Relaxed structures: C2N2Se

Hydrostatic pressure was applied to C2N2Se. The atoms and the lattice relaxed at each pressure.

C2N2Se (Cmce), relaxed in rVV10 (our DFT code):
{"group": "Cmce", "cell": {"a": 8.875, "b": 7.227, "c": 12.664}, "sites": [["C", "16g", 0.1516, 0.169, 0.6232], ["N", "16g", 0.2493, 0.0616, 0.6219], ["Se", "8f", 0, 0.1474, 0.1244]]}

C2N2Se (Cmce), relaxed in LDA (VASP):
{"group": "Cmce", "cell": {"a": 8.588, "b": 6.937, "c": 12.319}, "sites": [["C", "16g", 0.1522, 0.1717, 0.6235], ["N", "16g", 0.2498, 0.0559, 0.6218], ["Se", "8f", 0, 0.1364, 0.1246]]}

C2N2Se (Cmce), relaxed in r2SCAN+rVV10 (our DFT code):
{"group": "Cmce", "cell": {"a": 8.923, "b": 7.152, "c": 12.638}, "sites": [["C", "16g", 0.1488, 0.1698, 0.6233], ["N", "16g", 0.2453, 0.0622, 0.6219], ["Se", "8f", 0, 0.1486, 0.1251]]}

C2N2Se (Cmce), relaxed in HSE06+D3(BJ) (our DFT code):
{"group": "Cmce", "cell": {"a": 8.857, "b": 7.133, "c": 12.928}, "sites": [["C", "16g", 0.1488, 0.169, 0.6237], ["N", "16g", 0.2445, 0.0602, 0.6226], ["Se", "8f", 0, 0.148, 0.1251]]}

C2N2Se (Cmce), at 2 GPa, relaxed in r2SCAN+D3(BJ) (our DFT code):
{"group": "Cmce", "cell": {"a": 8.847, "b": 6.913, "c": 11.655}, "sites": [["C", "16g", 0.1491, 0.1686, 0.6243], ["N", "16g", 0.2469, 0.0584, 0.6214], ["Se", "8f", 0, 0.1437, 0.128]]}

C2N2Se (Cmce), at 2 GPa, relaxed in rVV10 (our DFT code):
{"group": "Cmce", "cell": {"a": 8.835, "b": 6.975, "c": 11.638}, "sites": [["C", "16g", 0.1514, 0.1663, 0.624], ["N", "16g", 0.2495, 0.0568, 0.8786], ["Se", "8f", 0, 0.1438, 0.1271]]}

C2N2Se (Cmce), at 2 GPa, relaxed in LDA (VASP):
{"group": "Cmce", "cell": {"a": 8.553, "b": 6.764, "c": 11.391}, "sites": [["C", "16g", 0.1522, 0.1688, 0.6245], ["N", "16g", 0.2493, 0.0512, 0.8787], ["Se", "8f", 0, 0.1348, 0.127]]}

C2N2Se (Cmce), at 2 GPa, relaxed in r2SCAN+rVV10 (our DFT code):
{"group": "Cmce", "cell": {"a": 8.84, "b": 6.906, "c": 11.595}, "sites": [["C", "16g", 0.1493, 0.1693, 0.6243], ["N", "16g", 0.2473, 0.0592, 0.6212], ["Se", "8f", 0, 0.1426, 0.1283]]}

C2N2Se (Cmce), at 2 GPa, relaxed in SCAN+rVV10 (VASP):
{"group": "Cmce", "cell": {"a": 8.764, "b": 6.923, "c": 11.531}, "sites": [["C", "16g", 0.15, 0.1734, 0.6244], ["N", "16g", 0.2484, 0.0622, 0.6208], ["Se", "8f", 0, 0.1378, 0.1286]]}

C2N2Se (Cmce), at 2 GPa, relaxed in HSE06+D3(BJ) (our DFT code):
{"group": "Cmce", "cell": {"a": 8.776, "b": 6.878, "c": 11.771}, "sites": [["C", "16g", 0.1491, 0.1655, 0.6242], ["N", "16g", 0.2458, 0.0532, 0.6221], ["Se", "8f", 0, 0.1445, 0.1271]]}

C2N2Se (Cmce), at 4 GPa, relaxed in r2SCAN+D3(BJ) (our DFT code):
{"group": "Cmce", "cell": {"a": 8.81, "b": 6.742, "c": 11.141}, "sites": [["C", "16g", 0.1491, 0.1707, 0.625], ["N", "16g", 0.2482, 0.0596, 0.6206], ["Se", "8f", 0, 0.1374, 0.1308]]}

C2N2Se (Cmce), at 4 GPa, relaxed in rVV10 (our DFT code):
{"group": "Cmce", "cell": {"a": 8.823, "b": 6.793, "c": 11.151}, "sites": [["C", "16g", 0.1511, 0.1665, 0.6248], ["N", "16g", 0.2483, 0.0567, 0.8792], ["Se", "8f", 0, 0.1392, 0.1295]]}

C2N2Se (Cmce), at 4 GPa, relaxed in LDA (VASP):
{"group": "Cmce", "cell": {"a": 8.536, "b": 6.634, "c": 10.922}, "sites": [["C", "16g", 0.152, 0.1709, 0.6254], ["N", "16g", 0.2483, 0.0526, 0.8795], ["Se", "8f", 0, 0.1295, 0.1295]]}

C2N2Se (Cmce), at 4 GPa, relaxed in r2SCAN+rVV10 (our DFT code):
{"group": "Cmce", "cell": {"a": 8.801, "b": 6.738, "c": 11.1}, "sites": [["C", "16g", 0.1494, 0.1715, 0.625], ["N", "16g", 0.2488, 0.0605, 0.6205], ["Se", "8f", 0, 0.1363, 0.1312]]}

C2N2Se (Cmce), at 4 GPa, relaxed in SCAN+rVV10 (VASP):
{"group": "Cmce", "cell": {"a": 8.726, "b": 6.746, "c": 11.076}, "sites": [["C", "16g", 0.1499, 0.1718, 0.6251], ["N", "16g", 0.2494, 0.0591, 0.6206], ["Se", "8f", 0, 0.1347, 0.1308]]}

C2N2Se (Cmce), at 4 GPa, relaxed in HSE06+D3(BJ) (our DFT code):
{"group": "Cmce", "cell": {"a": 8.735, "b": 6.717, "c": 11.236}, "sites": [["C", "16g", 0.1491, 0.1661, 0.6248], ["N", "16g", 0.2466, 0.0522, 0.6217], ["Se", "8f", 0, 0.1396, 0.1293]]}

C2N2Se (Cmce), at 6 GPa, relaxed in r2SCAN+D3(BJ) (our DFT code):
{"group": "Cmce", "cell": {"a": 8.792, "b": 6.605, "c": 10.79}, "sites": [["C", "16g", 0.149, 0.1742, 0.6256], ["N", "16g", 0.2495, 0.0631, 0.6197], ["Se", "8f", 0, 0.1309, 0.1339]]}

C2N2Se (Cmce), at 6 GPa, relaxed in rVV10 (our DFT code):
{"group": "Cmce", "cell": {"a": 8.828, "b": 6.638, "c": 10.82}, "sites": [["C", "16g", 0.1507, 0.1678, 0.6254], ["N", "16g", 0.2468, 0.0589, 0.88], ["Se", "8f", 0, 0.1346, 0.1319]]}

C2N2Se (Cmce), at 6 GPa, relaxed in LDA (VASP):
{"group": "Cmce", "cell": {"a": 8.53, "b": 6.517, "c": 10.597}, "sites": [["C", "16g", 0.1517, 0.1736, 0.6262], ["N", "16g", 0.2474, 0.0554, 0.8804], ["Se", "8f", 0, 0.1241, 0.1321]]}

C2N2Se (Cmce), at 6 GPa, relaxed in r2SCAN+rVV10 (our DFT code):
{"group": "Cmce", "cell": {"a": 8.784, "b": 6.6, "c": 10.762}, "sites": [["C", "16g", 0.1493, 0.1746, 0.6256], ["N", "16g", 0.2498, 0.0636, 0.8805], ["Se", "8f", 0, 0.1301, 0.1341]]}

C2N2Se (Cmce), at 6 GPa, relaxed in SCAN+rVV10 (VASP):
{"group": "Cmce", "cell": {"a": 8.739, "b": 6.591, "c": 10.745}, "sites": [["C", "16g", 0.1496, 0.1773, 0.6259], ["N", "16g", 0.2484, 0.0665, 0.8809], ["Se", "8f", 0, 0.1263, 0.1344]]}

C2N2Se (Cmce), at 6 GPa, relaxed in HSE06+D3(BJ) (our DFT code):
{"group": "Cmce", "cell": {"a": 8.715, "b": 6.587, "c": 10.875}, "sites": [["C", "16g", 0.1489, 0.1683, 0.6254], ["N", "16g", 0.2476, 0.0538, 0.621], ["Se", "8f", 0, 0.1343, 0.1316]]}

C2N2Se (Cmce), at 8 GPa, relaxed in r2SCAN+D3(BJ) (our DFT code):
{"group": "Cmce", "cell": {"a": 8.799, "b": 6.473, "c": 10.526}, "sites": [["C", "16g", 0.1487, 0.1761, 0.626], ["N", "16g", 0.2489, 0.0665, 0.8811], ["Se", "8f", 0, 0.1263, 0.1366]]}

C2N2Se (Cmce), at 8 GPa, relaxed in rVV10 (our DFT code):
{"group": "Cmce", "cell": {"a": 8.844, "b": 6.498, "c": 10.561}, "sites": [["C", "16g", 0.1503, 0.1704, 0.6261], ["N", "16g", 0.2451, 0.0637, 0.8811], ["Se", "8f", 0, 0.1291, 0.1348]]}

C2N2Se (Cmce), at 8 GPa, relaxed in LDA (VASP):
{"group": "Cmce", "cell": {"a": 8.551, "b": 6.397, "c": 10.346}, "sites": [["C", "16g", 0.1512, 0.1758, 0.6269], ["N", "16g", 0.246, 0.0589, 0.8814], ["Se", "8f", 0, 0.1195, 0.1346]]}

C2N2Se (Cmce), at 8 GPa, relaxed in r2SCAN+rVV10 (our DFT code):
{"group": "Cmce", "cell": {"a": 8.786, "b": 6.472, "c": 10.505}, "sites": [["C", "16g", 0.149, 0.1771, 0.6261], ["N", "16g", 0.2484, 0.0673, 0.8813], ["Se", "8f", 0, 0.1249, 0.1369]]}

C2N2Se (Cmce), at 8 GPa, relaxed in SCAN+rVV10 (VASP):
{"group": "Cmce", "cell": {"a": 8.74, "b": 6.466, "c": 10.475}, "sites": [["C", "16g", 0.1493, 0.1824, 0.6263], ["N", "16g", 0.2473, 0.0725, 0.8823], ["Se", "8f", 0, 0.1187, 0.138]]}

C2N2Se (Cmce), at 8 GPa, relaxed in HSE06+D3(BJ) (our DFT code):
{"group": "Cmce", "cell": {"a": 8.707, "b": 6.473, "c": 10.597}, "sites": [["C", "16g", 0.1487, 0.171, 0.6259], ["N", "16g", 0.2487, 0.0568, 0.6203], ["Se", "8f", 0, 0.129, 0.1342]]}
